Relaxed structures: MgGeO3

In MgGeO3, one O atom in 24 was replaced by P or S. All runs used one cell of 40 atoms, in which the atoms and the lattice relaxed.

P substituting for O in MgGeO3 (R-3), 1 in 24, spin-polarized, relaxed in HSE06:
40
Lattice="-4.9097 2.8533 -4.5458 -0.0849 5.8492 4.7274 5.0724 2.8492 -4.7248" pbc="T T T"
Mg 0.177 5.763 -7.352
O 0.809 7.129 -5.784
O 1.024 4.499 -5.749
O -1.42 5.55 -5.707
Ge 2.665 4.282 -4.816
Ge 0.135 8.652 -4.82
Ge -2.413 4.277 -4.743
Ge 0.172 5.578 -4.529
O 1.925 2.939 -3.632
O -0.863 4.257 -3.621
O 4.137 4.433 -3.642
O 1.811 5.506 -3.596
O -3.077 2.932 -3.506
O -3.27 5.54 -3.488
O 1.638 8.804 -3.539
O -0.792 10.008 -3.456
P -0.751 7.179 -3.401
Mg 0.122 2.831 -2.676
Mg 2.548 7.209 -2.7
Mg -2.868 7.208 -2.408
Mg -2.422 4.317 -1.889
Mg 2.548 4.338 -1.947
Mg -0.059 8.832 -1.723
O 0.869 1.656 -1.079
O 3.33 6.043 -1.113
O -1.468 2.768 -1.026
O 0.679 4.295 -1.03
O 0.946 7.163 -1.015
O 3.149 8.64 -1.032
O -1.675 5.96 -0.902
O -4.079 7.193 -0.891
O -1.904 8.599 -0.91
Ge 0.004 5.812 -0.106
Ge 0.014 2.923 0.174
Ge 2.513 7.266 0.208
Ge -2.472 7.273 0.36
O -0.613 4.422 1.131
O 1.479 5.97 1.098
O -0.842 7.066 1.195
Mg -0.15 5.918 2.801

P substituting for O in MgGeO3 (R-3), 1 in 24, spin-polarized, relaxed in PBEsol:
40
Lattice="-4.9462 2.8722 -4.5526 -0.0837 5.8785 4.7265 5.0907 2.8588 -4.7167" pbc="T T T"
Mg 0.16 5.794 -7.346
O 1.022 4.525 -5.757
O 0.807 7.158 -5.789
O -1.431 5.585 -5.724
Ge -2.433 4.303 -4.757
Ge 2.67 4.299 -4.818
Ge 0.118 8.689 -4.812
Ge 0.173 5.616 -4.521
O 1.925 2.954 -3.62
O -0.884 4.28 -3.614
O 4.145 4.45 -3.621
O 1.819 5.531 -3.583
O -3.103 2.957 -3.501
O -3.295 5.572 -3.486
O 1.623 8.85 -3.511
P -0.776 7.208 -3.394
O -0.808 10.053 -3.442
Mg 0.111 2.849 -2.676
Mg 2.543 7.245 -2.692
Mg -2.898 7.246 -2.415
Mg -2.434 4.337 -1.902
Mg 2.559 4.357 -1.94
Mg -0.057 8.877 -1.731
O 0.871 1.664 -1.088
O 3.334 6.07 -1.11
O -1.471 2.78 -1.044
O 0.677 4.313 -1.042
O 0.943 7.196 -1.035
O 3.159 8.671 -1.037
O -1.702 5.99 -0.916
O -4.111 7.238 -0.892
O -1.922 8.64 -0.933
Ge -0.009 5.842 -0.117
Ge 0.012 2.937 0.179
Ge 2.525 7.297 0.222
Ge -2.498 7.314 0.361
O -0.622 4.449 1.142
O 1.471 6.002 1.113
O -0.851 7.104 1.194
Mg -0.147 5.945 2.797

P substituting for O in MgGeO3 (R-3), 1 in 24, spin-polarized, relaxed in r2SCAN:
40
Lattice="-4.9238 2.8615 -4.549 -0.082 5.8573 4.7218 5.0728 2.8528 -4.7157" pbc="T T T"
Mg 0.163 5.778 -7.337
O 0.809 7.144 -5.793
O 1.017 4.506 -5.747
O -1.428 5.562 -5.713
Ge -2.425 4.286 -4.751
Ge 2.662 4.288 -4.815
Ge 0.127 8.659 -4.827
Ge 0.167 5.584 -4.517
O 1.917 2.946 -3.621
O -0.876 4.263 -3.612
O 4.133 4.438 -3.628
O 1.809 5.518 -3.589
O -3.092 2.942 -3.503
O -3.281 5.557 -3.488
O 1.627 8.82 -3.522
P -0.764 7.19 -3.41
O -0.805 10.03 -3.446
Mg 0.112 2.837 -2.666
Mg 2.54 7.222 -2.686
Mg -2.869 7.223 -2.405
Mg 2.549 4.342 -1.952
Mg -2.423 4.325 -1.905
Mg -0.056 8.848 -1.745
O 0.867 1.654 -1.082
O 3.329 6.049 -1.112
O -1.469 2.774 -1.034
O 0.679 4.302 -1.036
O 0.944 7.176 -1.022
O 3.153 8.65 -1.034
O -1.686 5.968 -0.909
O -4.091 7.209 -0.896
O -1.906 8.613 -0.922
Ge -0.001 5.823 -0.113
Ge 0.012 2.929 0.18
Ge 2.515 7.277 0.218
Ge -2.482 7.287 0.361
O -0.622 4.431 1.135
O 1.474 5.978 1.106
O -0.847 7.082 1.193
Mg -0.144 5.921 2.786

P substituting for O in MgGeO3 (R-3), 1 in 24, spin-polarized, relaxed in r2SCAN+D3(BJ):
40
Lattice="-4.9124 2.8542 -4.5302 -0.0802 5.8399 4.6989 5.0546 2.8435 -4.6904" pbc="T T T"
Mg 0.155 5.761 -7.299
O 0.804 7.124 -5.764
O 1.014 4.493 -5.724
O -1.425 5.548 -5.694
Ge 2.652 4.275 -4.795
Ge 0.118 8.633 -4.8
Ge -2.42 4.274 -4.735
Ge 0.166 5.571 -4.496
O 1.907 2.938 -3.6
O -0.876 4.249 -3.596
O 4.118 4.424 -3.605
O 1.803 5.505 -3.569
O -3.087 2.936 -3.485
O -3.273 5.543 -3.472
O 1.614 8.794 -3.494
P -0.769 7.164 -3.388
O -0.805 10.001 -3.429
Mg 0.109 2.83 -2.65
Mg 2.529 7.201 -2.668
Mg -2.865 7.202 -2.392
Mg -2.416 4.312 -1.902
Mg 2.54 4.328 -1.945
Mg -0.053 8.823 -1.743
O 0.864 1.648 -1.079
O 3.315 6.027 -1.104
O -1.464 2.767 -1.035
O 0.677 4.29 -1.035
O 0.939 7.155 -1.022
O 3.143 8.621 -1.032
O -1.688 5.947 -0.906
O -4.083 7.191 -0.89
O -1.901 8.586 -0.924
Ge -0.005 5.806 -0.115
Ge 0.013 2.921 0.181
Ge 2.506 7.254 0.22
Ge -2.479 7.266 0.36
O -0.622 4.419 1.133
O 1.467 5.96 1.106
O -0.845 7.063 1.186
Mg -0.14 5.903 2.768

S substituting for O in MgGeO3 (R-3), 1 in 24, relaxed in HSE06:
40
Lattice="-4.9328 2.8614 -4.5819 -0.0525 5.8181 4.6986 5.0229 2.8528 -4.6851" pbc="T T T"
Mg 0.096 5.744 -7.362
O 0.977 4.495 -5.751
O -1.436 5.551 -5.729
O 0.726 7.12 -5.727
Ge -2.44 4.283 -4.768
Ge 2.605 4.286 -4.804
Ge 0.055 8.684 -4.819
Ge 0.117 5.611 -4.55
O 1.893 2.943 -3.599
O -0.898 4.31 -3.619
O 4.077 4.424 -3.611
O 1.741 5.514 -3.605
O 1.569 8.797 -3.56
O -3.101 2.939 -3.531
O -3.311 5.526 -3.512
O -0.815 9.963 -3.533
S -0.734 7.197 -3.369
Mg 0.079 2.853 -2.673
Mg 2.493 7.199 -2.695
Mg -2.841 7.191 -2.5
Mg -2.45 4.312 -1.909
Mg 2.537 4.324 -1.937
Mg -0.005 8.744 -1.747
O 0.865 1.652 -1.075
O 3.328 6.017 -1.111
O -1.471 2.769 -1.044
O 0.681 4.281 -1.031
O 0.983 7.132 -0.983
O -4.056 7.173 -0.968
O -1.875 8.583 -0.954
O 3.133 8.617 -1.041
O -1.669 5.943 -0.94
Ge -0.002 5.788 -0.115
Ge 0.009 2.906 0.17
Ge 2.484 7.238 0.203
Ge -2.47 7.249 0.293
O -0.631 4.406 1.11
O 1.466 5.944 1.117
O -0.848 7.051 1.157
Mg -0.11 5.886 2.754

S substituting for O in MgGeO3 (R-3), 1 in 24, relaxed in PBEsol:
40
Lattice="-4.9611 2.8759 -4.5873 -0.0519 5.8483 4.7036 5.0453 2.8645 -4.6853" pbc="T T T"
Mg 0.091 5.773 -7.365
O 0.982 4.522 -5.767
O -1.442 5.579 -5.748
O 0.729 7.15 -5.741
Ge -2.455 4.304 -4.782
Ge 2.617 4.305 -4.81
Ge 0.048 8.719 -4.822
Ge 0.117 5.639 -4.548
O 1.899 2.96 -3.59
O -0.91 4.329 -3.614
O 4.091 4.445 -3.597
O 1.75 5.541 -3.596
O -3.12 2.959 -3.526
O -3.326 5.555 -3.509
O 1.564 8.838 -3.539
O -0.822 10.004 -3.516
S -0.74 7.228 -3.361
Mg 0.076 2.868 -2.674
Mg 2.5 7.235 -2.69
Mg -2.855 7.226 -2.499
Mg -2.461 4.332 -1.917
Mg 2.549 4.343 -1.936
Mg -0.004 8.795 -1.753
O 0.866 1.661 -1.084
O -1.473 2.783 -1.058
O 3.338 6.044 -1.114
O 0.682 4.301 -1.042
O -1.689 5.973 -0.951
O -4.081 7.214 -0.966
O 0.99 7.171 -0.994
O -1.889 8.621 -0.971
O 3.148 8.652 -1.045
Ge -0.007 5.819 -0.121
Ge 0.01 2.923 0.177
Ge 2.496 7.271 0.215
Ge -2.489 7.286 0.301
O -0.638 4.434 1.123
O 1.465 5.972 1.132
O -0.853 7.087 1.163
Mg -0.108 5.913 2.756

S substituting for O in MgGeO3 (R-3), 1 in 24, relaxed in r2SCAN:
40
Lattice="-4.9417 2.8659 -4.5814 -0.0514 5.8265 4.6963 5.028 2.8564 -4.6809" pbc="T T T"
Mg 0.092 5.755 -7.35
O 0.977 4.501 -5.752
O -1.439 5.558 -5.736
O 0.73 7.129 -5.732
Ge -2.446 4.289 -4.773
Ge 2.608 4.292 -4.805
Ge 0.051 8.692 -4.82
Ge 0.117 5.617 -4.544
O 1.891 2.949 -3.591
O -0.903 4.313 -3.613
O 4.08 4.429 -3.601
O 1.744 5.525 -3.599
O -3.11 2.945 -3.526
O -3.316 5.539 -3.508
O 1.567 8.809 -3.545
O -0.818 9.978 -3.522
S -0.738 7.203 -3.368
Mg 0.076 2.858 -2.665
Mg 2.494 7.21 -2.684
Mg -2.839 7.202 -2.491
Mg -2.452 4.318 -1.919
Mg 2.54 4.329 -1.943
Mg -0.004 8.762 -1.761
O 0.864 1.652 -1.078
O -1.472 2.775 -1.05
O 3.33 6.022 -1.112
O 0.683 4.288 -1.036
O 0.984 7.147 -0.986
O -4.066 7.186 -0.967
O -1.878 8.593 -0.962
O 3.141 8.627 -1.043
O -1.678 5.949 -0.944
Ge -0.004 5.798 -0.119
Ge 0.009 2.912 0.176
Ge 2.487 7.248 0.211
Ge -2.477 7.26 0.298
O -0.637 4.415 1.115
O 1.466 5.949 1.124
O -0.85 7.065 1.158
Mg -0.106 5.891 2.745

S substituting for O in MgGeO3 (R-3), 1 in 24, relaxed in r2SCAN+D3(BJ):
40
Lattice="-4.9283 2.8579 -4.5607 -0.0511 5.8093 4.6744 5.0131 2.8479 -4.6587" pbc="T T T"
Mg 0.091 5.739 -7.313
O 0.975 4.488 -5.73
O -1.435 5.543 -5.714
O 0.73 7.109 -5.709
Ge -2.44 4.277 -4.755
Ge 2.601 4.279 -4.785
Ge 0.05 8.664 -4.798
Ge 0.117 5.6 -4.522
O 1.884 2.941 -3.571
O -0.901 4.298 -3.595
O 4.068 4.416 -3.58
O 1.74 5.511 -3.579
O -3.104 2.938 -3.506
O -3.306 5.525 -3.491
O 1.56 8.782 -3.521
O -0.816 9.948 -3.5
S -0.741 7.178 -3.353
Mg 2.487 7.19 -2.667
Mg 0.075 2.85 -2.649
Mg -2.831 7.181 -2.475
Mg -2.444 4.305 -1.915
Mg 2.533 4.316 -1.937
Mg -0.002 8.738 -1.761
O 0.861 1.646 -1.076
O 3.318 6.002 -1.108
O -1.467 2.769 -1.049
O 0.681 4.276 -1.035
O 0.98 7.128 -0.985
O -4.057 7.168 -0.96
O -1.872 8.567 -0.963
O 3.134 8.599 -1.041
O -1.678 5.929 -0.942
Ge -0.006 5.782 -0.122
Ge 0.009 2.904 0.177
Ge 2.48 7.226 0.213
Ge -2.472 7.239 0.3
O -0.637 4.403 1.113
O 1.461 5.931 1.122
O -0.847 7.046 1.154
Mg -0.105 5.872 2.728
